Cubic NaBi2 from first principles

NaBi2 was derived from KBi2 (Fd-3m) by replacing K by Na.

Method
We optimised the atoms and lattice with plane-wave PBEsol in VASP, keeping the symmetry. For comparison we relaxed it with the machine-learned potential PET-OMAD-S, TPSS (VASP) and PBE (ABINIT).

Computing times, on virtual CPUs of a shared server
Method | k-points | One run
PBEsol (VASP) | 7×7×7 | not given
PBE (ABINIT) | 7×7×7 | 2.5 min on 6 CPUs
TPSS (VASP) | 7×7×7 | not given
PET-OMAD-S | n/a | under 1 s on 1 CPU
One run is the wall time to compute the 6-atom cell from scratch, at fixed geometry with those k-points, plus any analysis of its bands, orbitals and charges, which differs between methods.

The density of states is a broadened average over interpolated bands, and can be 20% or more from the value at the Fermi level itself. PBEsol: This metal's phonons change too much with the k-mesh or smearing to give.

Structure
The crystal is cubic (Fd-3m). Its primitive cell in extended XYZ format, in Å:
6
Lattice="0 4.6483 4.6483 4.6483 0 4.6483 4.6483 4.6483 0" pbc="T T T"
Na 0 0 0
Na 2.324 2.324 2.324
Bi 5.81 3.486 3.486
Bi 5.81 5.81 5.81
Bi 3.486 3.486 5.81
Bi 3.486 5.81 3.486

Properties
Method | Formation energy (eV/atom) | Volume per atom (Å³) | Bulk modulus (GPa) | Density of states at E_F (states/eV per atom)
PBEsol | −0.137 | 33.48 | 36 | 0.63
PET-OMAD-S | −0.181 | 33.13 | 34 | n/a
TPSS | n/a | 34.60 | n/a | 0.63
PBE | −0.134 | 35.11 | n/a | 0.64

It has no band gap in PBEsol, and the states at the Fermi level are mainly Bi p. With 9×9×9 k-points in place of 7×7×7, PBEsol gives a density of states at E_F of 0.43 states/eV per atom.

Stability
At 0 K, PET-OMAD-S finds a vibration that is very soft or unstable.